Relaxed structures: BaRu2As2

In BaRu2As2, every Ru atom was replaced by Fe or Rh. Each began in the structure of BaRu2As2, and the atoms and the lattice relaxed within its symmetry.

BaRu2As2 (I4/mmm), relaxed in r2SCAN (VASP):
{"group": "I4/mmm", "cell": {"a": 4.164, "c": 12.404}, "sites": [["As", "4e", 0, 0, 0.3492], ["Ba", "2a", 0, 0, 0], ["Ru", "4d", 0, 0.5, 0.25]]}

BaRu2As2 (I4/mmm), relaxed in SCAN (VASP):
{"group": "I4/mmm", "cell": {"a": 4.155, "c": 12.287}, "sites": [["As", "4e", 0, 0, 0.3482], ["Ba", "2a", 0, 0, 0], ["Ru", "4d", 0, 0.5, 0.25]]}

BaRh2As2 (I4/mmm), relaxed in r2SCAN (VASP):
{"group": "I4/mmm", "cell": {"a": 4.052, "c": 13.037}, "sites": [["As", "4e", 0, 0, 0.3553], ["Ba", "2a", 0, 0, 0], ["Rh", "4d", 0, 0.5, 0.25]]}

BaRh2As2 (I4/mmm), relaxed in SCAN (VASP):
{"group": "I4/mmm", "cell": {"a": 4.029, "c": 13.0}, "sites": [["As", "4e", 0, 0, 0.3542], ["Ba", "2a", 0, 0, 0], ["Rh", "4d", 0, 0.5, 0.25]]}
